Relaxed structures: Ga2InAsSb2

In Ga2InAsSb2, one Sb atom in 8 (next to 1 Ga and 3 In) was replaced by Sn or Te. All runs used one cell of 24 atoms, in which the atoms and the lattice relaxed.

Sn substituting for Sb (next to 1 Ga and 3 In) in Ga2InAsSb2 (P3m1), 1 in 8, relaxed in PBEsol:
{"group": "P3m1", "cell": {"a": 8.564, "c": 10.745}, "sites": [["As", "1c", "2/3", "1/3", 0.5903], ["As", "3d", 0.1669, 0.3339, 0.5978], ["Ga", "1a", 0, 0, 0.9902], ["Ga", "1b", "1/3", "2/3", 0.6629], ["Ga", "3d", 0.0001, 0.5, 0.9947], ["Ga", "3d", 0.3362, 0.1681, 0.661], ["In", "1c", "2/3", "1/3", 0.3447], ["In", "3d", 0.1622, 0.3244, 0.354], ["Sb", "1b", "1/3", "2/3", 0.9104], ["Sb", "3d", 0.0053, 0.5026, 0.2405], ["Sb", "3d", 0.3346, 0.1673, 0.9085], ["Sn", "1a", 0, 0, 0.2313]]}

Te substituting for Sb (next to 1 Ga and 3 In) in Ga2InAsSb2 (P3m1), 1 in 8, relaxed in PBEsol:
{"group": "P3m1", "cell": {"a": 8.658, "c": 10.678}, "sites": [["As", "1c", "2/3", "1/3", 0.6007], ["As", "3d", 0.1659, 0.3319, 0.5978], ["Ga", "1a", 0, 0, 0.9851], ["Ga", "1b", "1/3", "2/3", 0.6577], ["Ga", "3d", 0.0014, 0.5007, 0.9916], ["Ga", "3d", 0.333, 0.1665, 0.6589], ["In", "1c", "2/3", "1/3", 0.3559], ["In", "3d", 0.173, 0.346, 0.3525], ["Sb", "1b", "1/3", "2/3", 0.9082], ["Sb", "3d", 0.3351, 0.1676, 0.9097], ["Sb", "3d", 0.5028, 0.0056, 0.2397], ["Te", "1a", 0, 0, 0.2422]]}
